Relaxed structures: In3GaSb4

In In3GaSb4, a fraction x of the Sb atoms was replaced by P. Every composition used one cell of 8 atoms with 4 of these sites, and the atoms and the lattice relaxed.

In3GaSb4 (Amm2), relaxed in r2SCAN+D3(BJ) (GPAW):
{"group": "Amm2", "cell": {"a": 4.527, "b": 9.066, "c": 12.794}, "sites": [["Ga", "2a", 0, 0, 0.5001], ["In", "2a", 0, 0, 0.999], ["In", "4e", 0.5, 0.2487, 0.7499], ["Sb", "2b", 0.5, 0, 0.1253], ["Sb", "2b", 0.5, 0, 0.6166], ["Sb", "4d", 0, 0.2407, 0.3796]]}

In3GaSb4 (Amm2), relaxed in PBE+D3(BJ) (CP2K):
{"group": "Amm2", "cell": {"a": 4.562, "b": 9.164, "c": 12.933}, "sites": [["Ga", "2a", 0, 0, 0.5], ["In", "2a", 0, 0, 0.9988], ["In", "4e", 0.5, 0.2483, 0.7497], ["Sb", "2b", 0.5, 0, 0.1257], ["Sb", "2b", 0.5, 0, 0.6166], ["Sb", "4d", 0, 0.2409, 0.3798]]}

In3GaSb2P2 (Amm2), relaxed in r2SCAN+D3(BJ) (GPAW):
{"group": "Amm2", "cell": {"a": 4.28, "b": 8.633, "c": 12.208}, "sites": [["Ga", "2a", 0, 0, 0.5103], ["In", "2a", 0, 0, 0.0125], ["In", "4e", 0.5, 0.2476, 0.7369], ["P", "2b", 0.5, 0, 0.1268], ["P", "2b", 0.5, 0, 0.6158], ["Sb", "4d", 0, 0.2418, 0.3804]]}

In3GaSb2P2 (Amm2), relaxed in PBE+D3(BJ) (CP2K):
{"group": "Amm2", "cell": {"a": 4.306, "b": 8.709, "c": 12.302}, "sites": [["Ga", "2a", 0, 0, 0.5123], ["In", "2a", 0, 0, 0.0116], ["In", "4e", 0.5, 0.2482, 0.7364], ["P", "2b", 0.5, 0, 0.1261], ["P", "2b", 0.5, 0, 0.6162], ["Sb", "4d", 0, 0.2407, 0.3805]]}

In3GaP4 (Amm2), relaxed in r2SCAN+D3(BJ) (GPAW):
{"group": "Amm2", "cell": {"a": 4.076, "b": 8.163, "c": 11.545}, "sites": [["Ga", "2a", 0, 0, 0.4997], ["In", "2a", 0, 0, 0.9994], ["In", "4e", 0.5, 0.2492, 0.75], ["P", "2b", 0.5, 0, 0.125], ["P", "2b", 0.5, 0, 0.6154], ["P", "4d", 0, 0.2398, 0.3802]]}

In3GaP4 (Amm2), relaxed in PBE+D3(BJ) (CP2K):
{"group": "Amm2", "cell": {"a": 4.095, "b": 8.203, "c": 11.6}, "sites": [["Ga", "2a", 0, 0, 0.4998], ["In", "2a", 0, 0, 0.9991], ["In", "4e", 0.5, 0.2489, 0.75], ["P", "2b", 0.5, 0, 0.1251], ["P", "2b", 0.5, 0, 0.6147], ["P", "4d", 0, 0.2389, 0.3806]]}
